Relaxed structures: YScAlN3

In YScAlN3, one Al atom in 4 was replaced by Zn, Ge or Pb. All runs used one cell of 24 atoms, in which the atoms and the lattice relaxed.

Zn substituting for Al in YScAlN3 (P3m1), 1 in 4, spin-polarized, relaxed in PBEsol (VASP):
{"group": "P3m1", "cell": {"a": 6.413, "c": 7.669}, "sites": [["Al", "3d", 0.0009, 0.5005, 0.3272], ["N", "1a", 0, 0, 0.8479], ["N", "1b", "1/3", "2/3", 0.1782], ["N", "1c", "2/3", "1/3", 0.4727], ["N", "3d", 0.1739, 0.3478, 0.4736], ["N", "3d", 0.3467, 0.1734, 0.1771], ["N", "3d", 0.5006, 0.0011, 0.8466], ["Sc", "1c", "2/3", "1/3", 0.0115], ["Sc", "3d", 0.1652, 0.3304, 0.0191], ["Y", "1b", "1/3", "2/3", 0.6663], ["Y", "3d", 0.3317, 0.1658, 0.6548], ["Zn", "1a", 0, 0, 0.3284]]}

Ge substituting for Al in YScAlN3 (P3m1), 1 in 4, relaxed in PBEsol (VASP):
{"group": "P3m1", "cell": {"a": 6.335, "c": 7.758}, "sites": [["Al", "3d", 0.5003, 0.0006, 0.3267], ["Ge", "1a", 0, 0, 0.3275], ["N", "1a", 0, 0, 0.8486], ["N", "1b", "1/3", "2/3", 0.1822], ["N", "1c", "2/3", "1/3", 0.4688], ["N", "3d", 0.0001, 0.5, 0.8487], ["N", "3d", 0.1665, 0.333, 0.4672], ["N", "3d", 0.3324, 0.1662, 0.1838], ["Sc", "1c", "2/3", "1/3", 0.0115], ["Sc", "3d", 0.1676, 0.3351, 0.0125], ["Y", "1b", "1/3", "2/3", 0.6607], ["Y", "3d", 0.3343, 0.1672, 0.6615]]}

Pb substituting for Al in YScAlN3 (P3m1), 1 in 4, relaxed in PBEsol (VASP):
{"group": "P3m1", "cell": {"a": 6.435, "c": 7.834}, "sites": [["Al", "3d", 0.5004, 0.0007, 0.3274], ["N", "1a", 0, 0, 0.8486], ["N", "1b", "1/3", "2/3", 0.1784], ["N", "1c", "2/3", "1/3", 0.4727], ["N", "3d", 0.0005, 0.5003, 0.8475], ["N", "3d", 0.1762, 0.3524, 0.4749], ["N", "3d", 0.3524, 0.1762, 0.1767], ["Pb", "1a", 0, 0, 0.3267], ["Sc", "1c", "2/3", "1/3", 0.0088], ["Sc", "3d", 0.1691, 0.3382, 0.0092], ["Y", "1b", "1/3", "2/3", 0.6663], ["Y", "3d", 0.3356, 0.1678, 0.6637]]}
